Crystal record: RuOs3Al8 (Immm)

This crystal was built from OsAl2 (I4/mmm) by replacing 25% of the Os by Ru in an ordered pattern.

PBEsol: plane-wave DFT (VASP), gave the structure
PET-OMAD-S: machine-learned potential, relaxed for itself

Computing times, on virtual CPUs of a shared server
Method | k-points | One run
PBEsol (VASP) | 8×8×8 | 3.3 min on 1 CPU
PET-OMAD-S | n/a | under 1 s on 1 CPU
One run is the wall time to compute the 12-atom cell from scratch, at fixed geometry with those k-points, plus any analysis of its bands, orbitals and charges, which differs between methods.

Spin-orbit coupling is left out of the properties listed below, though the crystal holds Os. The thermal expansion is from quasi-harmonic theory to first order, for the perfect crystal. Against 85 measured crystals, PBEsol's mean coefficient was typically 8% off in insulators and 12% in metals, mostly too low, and one time in ten a quarter off or more. The phonons were computed in supercells, with k-meshes of their own. The learned potential's expansion is only a rough guide: typically 10% off PBEsol's, and at times a third or more.

Property | Method and value
Band gap (eV) | PBEsol gives 0.10
Formation energy (eV/atom) | PBEsol gives −0.580, PET-OMAD-S gives −0.546
Volume per atom (Å³) | PBEsol gives 13.76, PET-OMAD-S gives 13.75
Mean linear thermal expansion coefficient at 300 K (10⁻⁶/K) | PBEsol gives 7.39, PET-OMAD-S gives 8.12

At 0 K, PBEsol finds no imaginary vibration at the zone centre.

data_RuOs3Al8
_symmetry_space_group_name_H-M 'Immm'
_symmetry_Int_Tables_number 71
_cell_length_a 4.453
_cell_length_b 8.327
_cell_length_c 8.905
_cell_angle_alpha 90
_cell_angle_beta 90
_cell_angle_gamma 90
loop_
_atom_site_label
_atom_site_fract_x
_atom_site_fract_y
_atom_site_fract_z
Al1 0 0.1611 0.2494
Al2 0.5 0.161 0
Al3 0 0.3394 0
Ru1 0 0 0
Os1 0 0 0.5
Os2 0.5 0 0.2493